Relaxed structures: Ti4S3O3

In Ti4S3O3, every Ti atom was replaced by Sc or V. Each began in the structure of Ti4S3O3, and the atoms and the lattice relaxed within its symmetry.

Ti4S3O3 (C2), spin-polarized, relaxed in r2SCAN (doubtful):
{"group": "C2", "cell": {"a": 5.35, "b": 10.5, "c": 5.385, "beta": 104.34}, "sites": [["O", "2a", 0, 0.9558, 0], ["O", "2b", 0, 0.0329, 0.5], ["O", "2b", 0, 0.452, 0.5], ["S", "2a", 0, 0.25, 0], ["S", "2a", 0, 0.5958, 0], ["S", "2b", 0, 0.7492, 0.5], ["Ti", "4c", 0.2325, 0.4207, 0.2319], ["Ti", "4c", 0.2402, 0.0615, 0.2675]]}

Ti4S3O3 (C2), spin-polarized, relaxed in HSE06 (doubtful):
{"group": "C2", "cell": {"a": 5.479, "b": 10.784, "c": 5.456, "beta": 104.03}, "sites": [["O", "2a", 0, 0.5281, 0], ["O", "2a", 0, 0.9567, 0], ["O", "2b", 0, 0.4684, 0.5], ["S", "2a", 0, 0.2461, 0], ["S", "2b", 0, 0.0752, 0.5], ["S", "2b", 0, 0.7531, 0.5], ["Ti", "4c", 0.2127, 0.5726, 0.7572], ["Ti", "4c", 0.2314, 0.9137, 0.7763]]}

Sc4S3O3 (C2), relaxed in PBEsol:
{"group": "C2", "cell": {"a": 5.527, "b": 11.255, "c": 5.528, "beta": 103.07}, "sites": [["O", "2a", 0, 0.967, 0], ["O", "2b", 0, 0.0195, 0.5], ["O", "2b", 0, 0.4664, 0.5], ["S", "2a", 0, 0.2507, 0], ["S", "2a", 0, 0.5728, 0], ["S", "2b", 0, 0.7472, 0.5], ["Sc", "4c", 0.2253, 0.0757, 0.2766], ["Sc", "4c", 0.2469, 0.9124, 0.7498]]}

Sc4S3O3 (C2), relaxed in r2SCAN:
{"group": "C2", "cell": {"a": 5.565, "b": 11.365, "c": 5.565, "beta": 102.84}, "sites": [["O", "2a", 0, 0.9678, 0], ["O", "2b", 0, 0.0192, 0.5], ["O", "2b", 0, 0.4675, 0.5], ["S", "2a", 0, 0.2513, 0], ["S", "2a", 0, 0.5703, 0], ["S", "2b", 0, 0.7477, 0.5], ["Sc", "4c", 0.2256, 0.076, 0.2772], ["Sc", "4c", 0.2456, 0.9122, 0.7502]]}

Sc4S3O3 (C2), relaxed in HSE06:
{"group": "C2", "cell": {"a": 5.56, "b": 11.358, "c": 5.558, "beta": 102.93}, "sites": [["O", "2a", 0, 0.5185, 0], ["O", "2a", 0, 0.9682, 0], ["O", "2b", 0, 0.4683, 0.5], ["S", "2a", 0, 0.2477, 0], ["S", "2b", 0, 0.0704, 0.5], ["S", "2b", 0, 0.7514, 0.5], ["Sc", "4c", 0.226, 0.5757, 0.7779], ["Sc", "4c", 0.2449, 0.4121, 0.2511]]}

V4S3O3 (C2), spin-polarized, relaxed in r2SCAN:
{"group": "C2", "cell": {"a": 5.247, "b": 10.731, "c": 5.301, "beta": 104.72}, "sites": [["O", "2a", 0, 0.5269, 0], ["O", "2a", 0, 0.9591, 0], ["O", "2b", 0, 0.4608, 0.5], ["S", "2a", 0, 0.2473, 0], ["S", "2b", 0, 0.0775, 0.5], ["S", "2b", 0, 0.7543, 0.5], ["V", "4c", 0.2225, 0.574, 0.7716], ["V", "4c", 0.2391, 0.9131, 0.7462]]}

Sc4S3O3 (C2), held on the lattice of Ti4S3O3, relaxed in PBEsol:
{"group": "C2", "cell": {"a": 5.299, "b": 10.233, "c": 5.304, "beta": 104.56}, "sites": [["O", "2a", 0, 0.534, 0], ["O", "2a", 0, 0.9503, 0], ["O", "2b", 0, 0.4509, 0.5], ["S", "2a", 0, 0.2473, 0], ["S", "2b", 0, 0.0953, 0.5], ["S", "2b", 0, 0.7481, 0.5], ["Sc", "4c", 0.228, 0.572, 0.7729], ["Sc", "4c", 0.2481, 0.9152, 0.7479]]}

Sc4S3O3 (C2), held on the lattice of Ti4S3O3, relaxed in r2SCAN:
{"group": "C2", "cell": {"a": 5.351, "b": 10.5, "c": 5.384, "beta": 104.33}, "sites": [["O", "2a", 0, 0.9552, 0], ["O", "2b", 0, 0.0301, 0.5], ["O", "2b", 0, 0.4546, 0.5], ["S", "2a", 0, 0.249, 0], ["S", "2a", 0, 0.5884, 0], ["S", "2b", 0, 0.7474, 0.5], ["Sc", "4c", 0.2265, 0.0737, 0.2741], ["Sc", "4c", 0.2493, 0.414, 0.2487]]}

Sc4S3O3 (C2), held on the lattice of Ti4S3O3, relaxed in HSE06 (doubtful: a control may not isolate what it is meant to, or may not be quite as described):
{"group": "C2", "cell": {"a": 5.49, "b": 10.954, "c": 5.464, "beta": 105.58}, "sites": [["O", "2a", 0, 0.5253, 0], ["O", "2a", 0, 0.9608, 0], ["O", "2b", 0, 0.4617, 0.5], ["S", "2a", 0, 0.2475, 0], ["S", "2b", 0, 0.0806, 0.5], ["S", "2b", 0, 0.7495, 0.5], ["Sc", "4c", 0.2261, 0.574, 0.7757], ["Sc", "4c", 0.2482, 0.4132, 0.251]]}
